Computed properties of Y3InS6 (R3)

Y3InS6 was derived from Sc3InS6 (R3) by replacing Sc by Y.

Structure relaxed by r2SCAN in our DFT code. Also run on that structure: G0W0@HSE06 (VASP). Relaxed separately: PBEsol (our DFT code).

Computing times, on virtual CPUs of a shared AMD EPYC server
Method | k-points | One run
r2SCAN (our DFT code) | 5×5×5 | 70 s on 1 CPU
PBEsol (our DFT code) | 5×5×5 | 33 s on 1 CPU
r2SCAN+rVV10+SOC (our DFT code) | 5×5×5 | 55 s on 2 CPUs
MS1 (VASP) | 5×5×5 | not given
DD-PBE0 (VASP) | 3×3×3 | not given
HSE06 (VASP) | 3×3×3 | not given
G0W0@HSE06 (VASP) | 3×3×3 | not given
evGW@r2SCAN (VASP) | 3×3×3 | not given
One run is the wall time to compute the 10-atom cell from scratch, at fixed geometry with those k-points, plus any analysis of its bands, orbitals and charges, which differs between methods. One run of DD-PBE0 (VASP) leaves out the run for its permittivity. Semilocal runs correct the energies, forces and stresses of HSE06 (VASP) for a coarse k-mesh, and a single run's time leaves them out.

The G0W0@HSE06 k-mesh misses a band edge, which was reached by a step of 0.24 eV along the r2SCAN bands. The formation energy's elemental references include the S8 molecule.

The crystal is trigonal (R3). Its primitive cell in fractional coordinates:
a, b, c = 7.262, 7.262, 7.262 Å; α, β, γ = 56.1°, 56.1°, 56.1°
S 0.0998 0.6947 0.4052
S 0.6947 0.4052 0.0998
S 0.4052 0.0998 0.6947
S 0.2021 0.5897 0.9152
S 0.5897 0.9152 0.2021
S 0.9152 0.2021 0.5897
Y 0.0035 0.0035 0.0035
Y 0.8005 0.8005 0.8005
Y 0.5023 0.5023 0.5023
In 0.3002 0.3002 0.3002

Property | Method and value
Band gap (eV) | r2SCAN gives 2.31, G0W0@HSE06 gives 3.41, PBEsol gives 1.84
Formation energy (eV/atom) | r2SCAN gives −1.987, PBEsol gives −1.715
Volume per atom (Å³) | r2SCAN gives 24.64, PBEsol gives 23.98
Mean static permittivity | r2SCAN gives 16.6, PBEsol gives 17.9
Bulk modulus (GPa) | PBEsol gives 76

In r2SCAN the gap is indirect; the valence edge is mainly S p; the conduction edge is mainly Y d and In s. evGW@r2SCAN tends to overestimate gaps. The self-consistent evGW@r2SCAN in the program VASP gives a band gap of 3.56 eV.

At 0 K, r2SCAN finds no imaginary vibration at the zone centre.